Hexagonal Rb4KNaAs2 from first principles

Rb4KNaAs2 was derived from Rb4KNaSb2 (P-6m2) by replacing Sb by As.

r2SCAN: meta-GGA DFT (VASP), gave the structure
HSE06: hybrid DFT (VASP), at the r2SCAN geometry
PBEsol: plane-wave DFT (GPAW), relaxed for itself
PET-OMAD-S: machine-learned potential, relaxed for itself

Computing times, on virtual CPUs of a shared Intel Xeon server
Method | k-points | One run
r2SCAN (VASP) | 8×8×4 | not given
r2SCAN (GPAW) | 8×8×4 | 3 min on 8 CPUs
PBEsol (GPAW) | 8×8×4 | 2.6 min on 2 CPUs
r2SCAN+D4 (VASP) | 8×8×4 | not given
HLE17 (VASP) | 8×8×4 | not given
HSE06 (VASP) | 4×4×2 | not given
PET-OMAD-S | n/a | under 1 s on 1 CPU
One run is the wall time to compute the 8-atom cell from scratch, at fixed geometry with those k-points, plus any analysis of its bands, orbitals and charges, which differs between methods.

The density of states is a broadened average over interpolated bands, and can be 20% or more from the value at the Fermi level itself.

Band gap (eV): r2SCAN gives 0.23, HSE06 gives 0.44, PBEsol gives 0.00
Formation energy (eV/atom): r2SCAN gives −0.442, PBEsol gives −0.302, PET-OMAD-S gives −0.300
Volume per atom (Å³): r2SCAN gives 38.41, PBEsol gives 37.44, PET-OMAD-S gives 37.35
Bulk modulus (GPa): PET-OMAD-S gives 14
Density of states at E_F (states/eV per atom): PBEsol gives 0.41

At 0 K, PET-OMAD-S finds no imaginary vibration in a supercell of 32 atoms.

data_Rb4KNaAs2
_symmetry_space_group_name_H-M 'P-6m2'
_symmetry_Int_Tables_number 187
_cell_length_a 5.678
_cell_length_b 5.678
_cell_length_c 11.004
_cell_angle_alpha 90
_cell_angle_beta 90
_cell_angle_gamma 120
loop_
_atom_site_label
_atom_site_fract_x
_atom_site_fract_y
_atom_site_fract_z
Na1 0.3333 0.6667 0.5
K1 0.3333 0.6667 0
Rb1 0.6667 0.3333 0.3359
Rb2 0 0 0.1661
As1 0.6667 0.3333 0
As2 0 0 0.5